Relaxed structures: ScTiAl6

One point defect at a time was put into ScTiAl6: Sc-on-Al antisite (next to 8 Al and 4 Ti); Al vacancy (next to 8 Al, 2 Sc and 2 Ti); Al-on-Sc antisite. The perfect cell has 32 atoms. Its lattice was held, and the atoms relaxed.

A neutral Sc-on-Al antisite (next to 8 Al and 4 Ti) in ScTiAl6 (P4/mmm), 32-atom cell, relaxed in r2SCAN:
{"group": "I4/mmm", "cell": {"a": 8.045, "c": 16.067}, "sites": [["Al", "2b", 0, 0, 0.5], ["Al", "4c", 0, 0.5, 0], ["Al", "4d", 0, 0.5, 0.25], ["Al", "4e", 0, 0, 0.2465], ["Al", "16n", 0, 0.2503, 0.3767], ["Al", "16n", 0, 0.2541, 0.1213], ["Sc", "2a", 0, 0, 0], ["Sc", "8f", 0.25, 0.25, 0.25], ["Ti", "8h", 0.242, 0.242, 0.5]]}

A neutral Sc-on-Al antisite (next to 8 Al and 4 Ti) in ScTiAl6 (P4/mmm), 32-atom cell, relaxed in PBEsol:
{"group": "I4/mmm", "cell": {"a": 8.023, "c": 16.025}, "sites": [["Al", "2b", 0, 0, 0.5], ["Al", "4c", 0, 0.5, 0], ["Al", "4d", 0, 0.5, 0.25], ["Al", "4e", 0, 0, 0.247], ["Al", "16n", 0, 0.2503, 0.3766], ["Al", "16n", 0, 0.2528, 0.1212], ["Sc", "2a", 0, 0, 0], ["Sc", "8f", 0.25, 0.25, 0.25], ["Ti", "8h", 0.2423, 0.2423, 0.5]]}

A neutral Al vacancy (next to 8 Al, 2 Sc and 2 Ti) in ScTiAl6 (P4/mmm), 32-atom cell, relaxed in r2SCAN:
{"group": "Imm2", "cell": {"a": 8.045, "b": 8.045, "c": 16.067}, "sites": [["Al", "2a", 0, 0, 0.1305], ["Al", "2a", 0, 0, 0.3709], ["Al", "2a", 0, 0, 0.6261], ["Al", "2a", 0, 0, 0.872], ["Al", "2b", 0, 0.5, 0.1267], ["Al", "2b", 0, 0.5, 0.3719], ["Al", "2b", 0, 0.5, 0.63], ["Al", "4c", 0.2415, 0.5, 0.7531], ["Al", "4c", 0.2472, 0.5, 0.9988], ["Al", "4c", 0.2492, 0.5, 0.25], ["Al", "4c", 0.2498, 0.5, 0.5], ["Al", "8e", 0.2454, 0.2535, 0.8717], ["Al", "8e", 0.2496, 0.2507, 0.6281], ["Sc", "4d", 0, 0.2472, 0.0006], ["Sc", "4d", 0, 0.2496, 0.4995], ["Ti", "4d", 0, 0.2432, 0.7483], ["Ti", "4d", 0, 0.2505, 0.25]]}

A neutral Al vacancy (next to 8 Al, 2 Sc and 2 Ti) in ScTiAl6 (P4/mmm), 32-atom cell, relaxed in PBEsol:
{"group": "Imm2", "cell": {"a": 8.023, "b": 8.023, "c": 16.025}, "sites": [["Al", "2a", 0, 0, 0.1307], ["Al", "2a", 0, 0, 0.3709], ["Al", "2a", 0, 0, 0.6258], ["Al", "2a", 0, 0, 0.8722], ["Al", "2b", 0, 0.5, 0.1266], ["Al", "2b", 0, 0.5, 0.3721], ["Al", "2b", 0, 0.5, 0.6297], ["Al", "4c", 0.2403, 0.5, 0.7535], ["Al", "4c", 0.246, 0.5, 0.9982], ["Al", "4c", 0.2491, 0.5, 0.2501], ["Al", "4c", 0.2497, 0.5, 0.5], ["Al", "8e", 0.2444, 0.2543, 0.8719], ["Al", "8e", 0.2496, 0.2507, 0.628], ["Sc", "4d", 0, 0.2467, 0.001], ["Sc", "4d", 0, 0.2493, 0.4994], ["Ti", "4d", 0, 0.2425, 0.7481], ["Ti", "4d", 0, 0.2506, 0.2501]]}

A neutral Al-on-Sc antisite in ScTiAl6 (P4/mmm), 32-atom cell, relaxed in r2SCAN:
{"group": "I4/mmm", "cell": {"a": 8.045, "c": 16.067}, "sites": [["Al", "2a", 0, 0, 0], ["Al", "8f", 0.25, 0.25, 0.25], ["Al", "8h", 0.2457, 0.2457, 0], ["Al", "16n", 0, 0.2451, 0.1271], ["Al", "16n", 0, 0.2527, 0.3727], ["Sc", "2b", 0, 0, 0.5], ["Sc", "4c", 0, 0.5, 0], ["Ti", "4d", 0, 0.5, 0.25], ["Ti", "4e", 0, 0, 0.254]]}

A neutral Al-on-Sc antisite in ScTiAl6 (P4/mmm), 32-atom cell, relaxed in PBEsol:
{"group": "I4/mmm", "cell": {"a": 8.023, "c": 16.025}, "sites": [["Al", "2a", 0, 0, 0], ["Al", "8f", 0.25, 0.25, 0.25], ["Al", "8h", 0.2465, 0.2465, 0], ["Al", "16n", 0, 0.2458, 0.1272], ["Al", "16n", 0, 0.2525, 0.3727], ["Sc", "2b", 0, 0, 0.5], ["Sc", "4c", 0, 0.5, 0], ["Ti", "4d", 0, 0.5, 0.25], ["Ti", "4e", 0, 0, 0.2538]]}
